Computed properties of Ba2ZrTiSe6 (P-3m1)

Ba2ZrTiSe6 was derived from Ba2ZrTiS6 (P-3m1; itself made from BaTiS3 by substitution) by replacing S by Se.

Method
We optimised the atoms and lattice with plane-wave PBEsol in Quantum ESPRESSO, keeping the symmetry. For comparison we relaxed it with the machine-learned potential PET-OMAD-S.

Computing times, on virtual CPUs of a shared server
Method | k-points | One run
PBEsol (Quantum ESPRESSO) | 5×5×5 | 2.7 min on 6 CPUs
PET-OMAD-S | n/a | under 1 s on 1 CPU
One run is the wall time to compute the 10-atom cell from scratch, at fixed geometry with those k-points, plus any analysis of its bands, orbitals and charges, which differs between methods.

A machine-learned potential finds that this structure, once disturbed, distorts and gains at least 18 meV per atom. The density of states is a broadened average over interpolated bands, and can be 20% or more from the value at the Fermi level itself.

Structure
data_Ba2ZrTiSe6
_symmetry_space_group_name_H-M 'P-3m1'
_symmetry_Int_Tables_number 164
_cell_length_a 6.999
_cell_length_b 6.999
_cell_length_c 6.111
_cell_angle_alpha 90
_cell_angle_beta 90
_cell_angle_gamma 120
loop_
_atom_site_label
_atom_site_fract_x
_atom_site_fract_y
_atom_site_fract_z
Se1 0.174 0.3481 0.2618
Ti1 0 0 0.5
Zr1 0 0 0
Ba1 0.6667 0.3333 0.2592

Properties
Property | Method and value
Formation energy (eV/atom) | PBEsol gives −1.575, PET-OMAD-S gives −1.568
Volume per atom (Å³) | PBEsol gives 25.92, PET-OMAD-S gives 26.09
Density of states at E_F (states/eV per atom) | PBEsol gives 0.31

It has no band gap in PBEsol, and the states at the Fermi level are mainly Se p.

Stability
At 0 K, PET-OMAD-S finds it unstable, with imaginary vibration at the zone centre (down to 37i cm⁻¹).